Ca2TaCo4Si3 (P-4m2)

Ca2TaCo4Si3 was modelled from Ca2TaIr4Si3 (P-4m2) by replacing Ir by Co.

Structure relaxed by r2SCAN in our DFT code. Relaxed separately: the hybrid HSE06 (our DFT code), PBEsol (our DFT code) and the machine-learned potential SevenNet-0.

Computing times, on virtual CPUs of a shared AMD EPYC server
Method | k-points | One run
r2SCAN (our DFT code) | 8×8×3 | 64 s on 1 CPU
PBEsol (our DFT code) | 8×8×3 | 31 s on 1 CPU
MS2 (VASP) | 8×8×3 | not given
MS-B86bl (VASP) | 8×8×3 | not given
HSE06 (our DFT code) | 8×8×3 | 1.7 min on 4 CPUs
SevenNet-0 | n/a | under 1 s on 1 CPU
One run is the wall time to compute the 10-atom cell from scratch, at fixed geometry with those k-points, plus any analysis of its bands, orbitals and charges, which differs between methods.

The properties listed below are for a state with no moment on Co. HSE06 tends to make a metal's bands too wide and its moments too large, so a GGA is often nearer to measurement. The density of states is a broadened average over interpolated bands, and can be 20% or more from the value at the Fermi level itself.

Tetragonal, P-4m2 (No. 115), with a = 3.909 Å, c = 10.040 Å
Si 1b (1/2, 1/2, 0), 2g (1/2, 0, 0.3831)
Ca 2g (0, 1/2, 0.2635)
Ta 1a (0, 0, 0)
Co 1c (1/2, 1/2, 1/2), 1d (0, 0, 1/2), 2g (1/2, 0, 0.1407)

Property | r2SCAN | HSE06 | PBEsol | SevenNet-0
Formation energy (eV/atom) | −0.378 | −0.206 | −0.502 | −0.503
Volume per atom (Å³) | 15.34 | 15.16 | 15.08 | 15.70
Bulk modulus (GPa) | 129 | n/a | 134 | 122
Density of states at E_F (states/eV per atom) | 0.66 | 0.46 | 0.70 | n/a
Shear modulus (GPa) | 61 | n/a | 60 | 41
Debye temperature from elasticity (K) | 418 | n/a | 411 | 344
Highest phonon at Γ (cm⁻¹) | n/a | n/a | 385 | 348

It has no band gap in r2SCAN. It has none in HSE06 either.

At 0 K, PBEsol finds no imaginary vibration at the zone centre, though HSE06 finds it unstable against strain.